Relaxed structures: Al5P4Sb

Biaxial strain was applied to Al5P4Sb in the (001) plane. Positive strain is tensile. Indices refer to the conventional cell of the ordered crystal (I-4). The atoms and the rest of the lattice relaxed, so that the only stress is the imposed one.

Al5P4Sb (I-4), relaxed in TPSS (VASP):
{"group": "I-4", "cell": {"a": 8.885, "c": 5.629}, "sites": [["Al", "2d", 0, 0.5, 0.75], ["Al", "8g", 0.1079, 0.786, 0.2747], ["P", "8g", 0.0996, 0.3059, 0.4993], ["Sb", "2a", 0, 0, 0]]}

Al5P4Sb (I-4), -1.5% biaxial strain in the (001) plane, relaxed in r2SCAN (VASP):
{"group": "I-4", "cell": {"a": 8.725, "c": 5.69}, "sites": [["Al", "2d", 0, 0.5, 0.75], ["Al", "8g", 0.1081, 0.7861, 0.2741], ["P", "8g", 0.0995, 0.3059, 0.4992], ["Sb", "2a", 0, 0, 0]]}

Al5P4Sb (I-4), -1.5% biaxial strain in the (001) plane, relaxed in PBEsol (VASP):
{"group": "I-4", "cell": {"a": 8.716, "c": 5.691}, "sites": [["Al", "2d", 0, 0.5, 0.75], ["Al", "8g", 0.1082, 0.786, 0.275], ["P", "8g", 0.0998, 0.3064, 0.4992], ["Sb", "2a", 0, 0, 0]]}

Al5P4Sb (I-4), -3% biaxial strain in the (001) plane, relaxed in r2SCAN (VASP):
{"group": "I-4", "cell": {"a": 8.592, "c": 5.767}, "sites": [["Al", "2d", 0, 0.5, 0.75], ["Al", "8g", 0.1084, 0.7861, 0.2743], ["P", "8g", 0.0995, 0.3063, 0.499], ["Sb", "2a", 0, 0, 0]]}

Al5P4Sb (I-4), -3% biaxial strain in the (001) plane, relaxed in PBEsol (VASP):
{"group": "I-4", "cell": {"a": 8.583, "c": 5.773}, "sites": [["Al", "2d", 0, 0.5, 0.75], ["Al", "8g", 0.1085, 0.7859, 0.2752], ["P", "8g", 0.0999, 0.3068, 0.4989], ["Sb", "2a", 0, 0, 0]]}

Al5P4Sb (I-4), -4.5% biaxial strain in the (001) plane, relaxed in r2SCAN (VASP):
{"group": "I-4", "cell": {"a": 8.459, "c": 5.842}, "sites": [["Al", "2d", 0, 0.5, 0.75], ["Al", "8g", 0.1088, 0.786, 0.2744], ["P", "8g", 0.0995, 0.3067, 0.4988], ["Sb", "2a", 0, 0, 0]]}

Al5P4Sb (I-4), -4.5% biaxial strain in the (001) plane, relaxed in PBEsol (VASP):
{"group": "I-4", "cell": {"a": 8.45, "c": 5.852}, "sites": [["Al", "2d", 0, 0.5, 0.75], ["Al", "8g", 0.1089, 0.7859, 0.2754], ["P", "8g", 0.0999, 0.3073, 0.4986], ["Sb", "2a", 0, 0, 0]]}

Al5P4Sb (I-4), -4.5% biaxial strain in the (001) plane, relaxed in TPSS (VASP):
{"group": "I-4", "cell": {"a": 8.485, "c": 5.867}, "sites": [["Al", "2d", 0, 0.5, 0.75], ["Al", "8g", 0.109, 0.7858, 0.2753], ["P", "8g", 0.0997, 0.3071, 0.4986], ["Sb", "2a", 0, 0, 0]]}

Al5P4Sb (I-4), -4.5% biaxial strain in the (001) plane, other dimensions held, relaxed in r2SCAN (VASP):
{"group": "I-4", "cell": {"a": 8.459, "c": 5.61}, "sites": [["Al", "2d", 0, 0.5, 0.75], ["Al", "8g", 0.1085, 0.7858, 0.2756], ["P", "8g", 0.0999, 0.3068, 0.4993], ["Sb", "2a", 0, 0, 0]]}

Al5P4Sb (I-4), -4.5% biaxial strain in the (001) plane, other dimensions held, relaxed in PBEsol (VASP):
{"group": "I-4", "cell": {"a": 8.45, "c": 5.606}, "sites": [["Al", "2d", 0, 0.5, 0.75], ["Al", "8g", 0.1085, 0.7857, 0.277], ["P", "8g", 0.1005, 0.3075, 0.4992], ["Sb", "2a", 0, 0, 0]]}
